Relaxed structures: PbS

One point defect at a time was put into PbS: Pb vacancy; S interstitial. The perfect cell has 32 atoms. Its lattice was held, and the atoms relaxed.

A neutral S interstitial in PbS (Fm-3m), 32-atom cell, relaxed in PBEsol (Quantum ESPRESSO):
{"group": "R3m", "cell": {"a": 16.681, "c": 10.215}, "sites": [["Pb", "3a", 0, 0, 0.9997], ["Pb", "9b", 0.0911, 0.1823, 0.6681], ["Pb", "9b", 0.1667, 0.3334, 0.3332], ["Pb", "9b", 0.1819, 0.091, 0.3315], ["Pb", "18c", 0.0868, 0.4202, 0.6666], ["S", "3a", 0, 0, 0.4018], ["S", "3a", 0, 0, 0.6006], ["S", "9b", 0.0001, 0.5, 0.5002], ["S", "9b", 0.0839, 0.1678, 0.164], ["S", "9b", 0.1681, 0.084, 0.836], ["S", "18c", 0.0819, 0.4151, 0.1666]]}
